BiNbSe4 (Cmmm)

BiNbSe4 was modelled from SbNbSe4 (Cmmm; itself made from VO2 by substitution) by replacing Sb by Bi.

The geometry is from PBE (VASP, 450 eV cutoff) under symmetry constraints. Values from the machine-learned potential PET-MAD-S 1.6 follow a separate relaxation.

Computing times, on virtual CPUs of a shared Intel Xeon (Granite Rapids) server
Method | k-points | One run
PBE (VASP) | 6×6×11 | 3.5 min on 1 CPU
r2SCAN (VASP) | 6×6×11 | 4.5 min on 2 CPUs
PET-MAD-S 1.6 | n/a | under 1 s on 1 CPU
One run is the wall time to compute the 6-atom cell from scratch, at fixed geometry with those k-points, plus any analysis of its bands, orbitals and charges, which differs between methods.

A machine-learned potential finds that this structure, once disturbed, distorts and gains at least 70 meV per atom. The density of states is a broadened average over interpolated bands, and can be 20% or more from the value at the Fermi level itself.

Property | PBE | PET-MAD-S 1.6
Formation energy (eV/atom) | −0.347 | −0.430
Volume per atom (Å³) | 28.75 | 28.16
Density of states at E_F (states/eV per atom) | 0.25 | n/a

It has no band gap in PBE, and the states at the Fermi level are mainly Se p and Nb d.

At 0 K, PET-MAD-S 1.6 finds it unstable, with imaginary vibration at the zone centre (down to 117i cm⁻¹).

data_BiNbSe4
_symmetry_space_group_name_H-M 'Cmmm'
_symmetry_Int_Tables_number 65
_cell_length_a 9.384
_cell_length_b 9.508
_cell_length_c 3.867
_cell_angle_alpha 90
_cell_angle_beta 90
_cell_angle_gamma 90
loop_
_atom_site_label
_atom_site_fract_x
_atom_site_fract_y
_atom_site_fract_z
Se1 0.2745 0 0
Se2 0 0.1833 0.5
Nb1 0 0 0
Bi1 0 0.5 0.5